Relaxed structures: TaTi3Si4

Biaxial strain was applied to TaTi3Si4 in the (001) plane. Positive strain is tensile. Indices refer to the conventional cell of the ordered crystal (Pmmm). The atoms and the rest of the lattice relaxed, so that the only stress is the imposed one.

TaTi3Si4 (Pmmm), -0.8% biaxial strain in the (001) plane, relaxed in r2SCAN (VASP):
{"group": "Pmmm", "cell": {"a": 3.549, "b": 4.362, "c": 7.593}, "sites": [["Si", "2r", 0, 0.5, 0.2495], ["Si", "2s", 0.5, 0, 0.2459], ["Ta", "1c", 0, 0, 0.5], ["Ti", "1a", 0, 0, 0], ["Ti", "1f", 0.5, 0.5, 0], ["Ti", "1h", 0.5, 0.5, 0.5]]}

TaTi3Si4 (Pmmm), -0.8% biaxial strain in the (001) plane, relaxed in PBE (GPAW):
{"group": "Pmmm", "cell": {"a": 3.565, "b": 4.39, "c": 7.623}, "sites": [["Si", "2r", 0, 0.5, 0.2495], ["Si", "2s", 0.5, 0, 0.2455], ["Ta", "1c", 0, 0, 0.5], ["Ti", "1a", 0, 0, 0], ["Ti", "1f", 0.5, 0.5, 0], ["Ti", "1h", 0.5, 0.5, 0.5]]}

TaTi3Si4 (Pmmm), -0.8% biaxial strain in the (001) plane, relaxed in LDA (VASP):
{"group": "Pmmm", "cell": {"a": 3.497, "b": 4.257, "c": 7.576}, "sites": [["Si", "2r", 0, 0.5, 0.2485], ["Si", "2s", 0.5, 0, 0.2446], ["Ta", "1c", 0, 0, 0.5], ["Ti", "1a", 0, 0, 0], ["Ti", "1f", 0.5, 0.5, 0], ["Ti", "1h", 0.5, 0.5, 0.5]]}

TaTi3Si4 (Pmmm), +0.8% biaxial strain in the (001) plane, relaxed in r2SCAN (VASP):
{"group": "Pmmm", "cell": {"a": 3.606, "b": 4.433, "c": 7.479}, "sites": [["Si", "2r", 0, 0.5, 0.2498], ["Si", "2s", 0.5, 0, 0.2459], ["Ta", "1c", 0, 0, 0.5], ["Ti", "1a", 0, 0, 0], ["Ti", "1f", 0.5, 0.5, 0], ["Ti", "1h", 0.5, 0.5, 0.5]]}

TaTi3Si4 (Pmmm), +0.8% biaxial strain in the (001) plane, relaxed in PBE (GPAW):
{"group": "Pmmm", "cell": {"a": 3.623, "b": 4.461, "c": 7.504}, "sites": [["Si", "2r", 0, 0.5, 0.2498], ["Si", "2s", 0.5, 0, 0.2455], ["Ta", "1c", 0, 0, 0.5], ["Ti", "1a", 0, 0, 0], ["Ti", "1f", 0.5, 0.5, 0], ["Ti", "1h", 0.5, 0.5, 0.5]]}

TaTi3Si4 (Pmmm), +0.8% biaxial strain in the (001) plane, relaxed in LDA (VASP):
{"group": "Pmmm", "cell": {"a": 3.554, "b": 4.326, "c": 7.452}, "sites": [["Si", "2r", 0, 0.5, 0.2489], ["Si", "2s", 0.5, 0, 0.2446], ["Ta", "1c", 0, 0, 0.5], ["Ti", "1a", 0, 0, 0], ["Ti", "1f", 0.5, 0.5, 0], ["Ti", "1h", 0.5, 0.5, 0.5]]}

TaTi3Si4 (Pmmm), +1.6% biaxial strain in the (001) plane, relaxed in r2SCAN (VASP):
{"group": "Pmmm", "cell": {"a": 3.635, "b": 4.468, "c": 7.422}, "sites": [["Si", "2r", 0, 0.5, 0.2499], ["Si", "2s", 0.5, 0, 0.2459], ["Ta", "1c", 0, 0, 0.5], ["Ti", "1a", 0, 0, 0], ["Ti", "1f", 0.5, 0.5, 0], ["Ti", "1h", 0.5, 0.5, 0.5]]}

TaTi3Si4 (Pmmm), +1.6% biaxial strain in the (001) plane, relaxed in PBE (GPAW):
{"group": "Pmmm", "cell": {"a": 3.652, "b": 4.496, "c": 7.445}, "sites": [["Si", "2r", 0, 0.5, 0.2499], ["Si", "2s", 0.5, 0, 0.2455], ["Ta", "1c", 0, 0, 0.5], ["Ti", "1a", 0, 0, 0], ["Ti", "1f", 0.5, 0.5, 0], ["Ti", "1h", 0.5, 0.5, 0.5]]}

TaTi3Si4 (Pmmm), +1.6% biaxial strain in the (001) plane, relaxed in LDA (VASP):
{"group": "Pmmm", "cell": {"a": 3.582, "b": 4.36, "c": 7.392}, "sites": [["Si", "2r", 0, 0.5, 0.2491], ["Si", "2s", 0.5, 0, 0.2446], ["Ta", "1c", 0, 0, 0.5], ["Ti", "1a", 0, 0, 0], ["Ti", "1f", 0.5, 0.5, 0], ["Ti", "1h", 0.5, 0.5, 0.5]]}

TaTi3Si4 (Pmmm), +1.6% biaxial strain in the (001) plane, other dimensions held, relaxed in r2SCAN (VASP):
{"group": "Pmmm", "cell": {"a": 3.635, "b": 4.468, "c": 7.536}, "sites": [["Si", "2r", 0, 0.5, 0.25], ["Si", "2s", 0.5, 0, 0.2464], ["Ta", "1c", 0, 0, 0.5], ["Ti", "1a", 0, 0, 0], ["Ti", "1f", 0.5, 0.5, 0], ["Ti", "1h", 0.5, 0.5, 0.5]]}

TaTi3Si4 (Pmmm), +1.6% biaxial strain in the (001) plane, other dimensions held, relaxed in PBE (GPAW):
{"group": "Pmmm", "cell": {"a": 3.652, "b": 4.496, "c": 7.563}, "sites": [["Si", "2r", 0, 0.5, 0.2501], ["Si", "2s", 0.5, 0, 0.246], ["Ta", "1c", 0, 0, 0.5], ["Ti", "1a", 0, 0, 0], ["Ti", "1f", 0.5, 0.5, 0], ["Ti", "1h", 0.5, 0.5, 0.5]]}

TaTi3Si4 (Pmmm), +1.6% biaxial strain in the (001) plane, other dimensions held, relaxed in LDA (VASP):
{"group": "Pmmm", "cell": {"a": 3.582, "b": 4.36, "c": 7.514}, "sites": [["Si", "2r", 0, 0.5, 0.2492], ["Si", "2s", 0.5, 0, 0.2451], ["Ta", "1c", 0, 0, 0.5], ["Ti", "1a", 0, 0, 0], ["Ti", "1f", 0.5, 0.5, 0], ["Ti", "1h", 0.5, 0.5, 0.5]]}
